Li2TlNbO4 (I-42m)

Li2TlNbO4 was derived from Na2TlNbO4 (I-42m) by replacing Na by Li.

How was it computed?
HSE06: hybrid DFT (VASP), gave the structure
r2SCAN: meta-GGA DFT (VASP), relaxed for itself
RPA@r2SCAN: random-phase approximation (VASP), at the HSE06 geometry

Computing times, on virtual CPUs of a shared Intel Xeon server
Method | k-points | One run
HSE06 (VASP) | 3×3×3 | 4.6 min on 4 CPUs
r2SCAN (VASP) | 6×6×6 | 2.8 min on 1 CPU
MS-PBEl (VASP) | 6×6×6 | 3.3 min on 1 CPU
DD-r2SCANH (VASP) | 3×3×3 | 7.3 min on 2 CPUs
G0W0@PBEsol (VASP) | 4×4×4 | 17 min on 16 CPUs
evGW@r2SCAN (VASP) | 2×2×2 | 6.3 min on 4 CPUs
RPA@r2SCAN (VASP) | n/a | 59 min on 16 CPUs
G0W0+BSE (VASP) | 5×5×5 | 15 min on 16 CPUs
One run is the wall time to compute the 8-atom cell from scratch, at fixed geometry with those k-points, plus any analysis of its bands, orbitals and charges, which differs between methods. One run of DD-r2SCANH (VASP) leaves out the run for its permittivity. Semilocal runs correct the energies, forces and stresses of HSE06 (VASP) for a coarse k-mesh, and a single run's time leaves them out. The time of a method with +BSE in its name includes its semilocal bands and screening, but not the run whose gap it borrows. The RPA's time for a cell covers about twenty starts of its program, on the primitive cell and several k-meshes, which count as one run.

Spin-orbit coupling is left out of the properties listed below, though the crystal holds Tl. The RPA's numerical error is about 5 meV per atom in a crystal with a clear gap and 15 in one without, or at times three times that, so it doesn't resolve smaller differences. The HSE06 k-mesh is coarse, which can put its gap about 0.05 eV off.

Where are the atoms?
The crystal is tetragonal (I-42m). Its primitive cell in POSCAR format:
Li2TlNbO4
1.0
-5.4268 -0.2 0
0.3336 -5.4202 0
2.5466 2.8101 3.8869
O Li Nb Tl
4 2 1 1
Direct
0.5421 0.5421 0.3785
0.4579 0.8364 0
0.1636 0.1636 0.6215
0.8364 0.4579 0
0.75 0.25 0.5
0.25 0.75 0.5
0.5 0.5 0
0 0 0

Li has 4 O at 2.15 Å; Nb has 4 O at 1.85 Å; Tl has 4 O at 2.66 Å.

What does the calculation predict?
Property | HSE06 | r2SCAN | RPA@r2SCAN
Band gap (eV) | 4.30 | 3.66 | n/a
Formation energy (eV/atom) | −2.134 | −2.264 | −2.159
Volume per atom (Å³) | 14.32 | 14.09 | n/a
Harmonic-mean electron mass (m_e) | n/a | 0.605 | n/a

evGW@r2SCAN tends to overestimate gaps. The self-consistent evGW@r2SCAN in the program VASP gives a band gap of 5.09 eV. Excitons were added by the Bethe-Salpeter equation (G0W0+BSE, in VASP), on r2SCAN bands moved rigidly to the gap of G0W0@PBEsol. The equation's k-mesh and limited bands can put its refractive index 5% off, or 10% near the absorption edge. Too narrow a borrowed gap puts the excitons too low by as much, and an index too high. In G0W0+BSE, the mean refractive index at 589 nm is 2.23.

What is known of its stability?
At 0 K, PBEsol in the program VASP finds no imaginary vibration at the zone centre.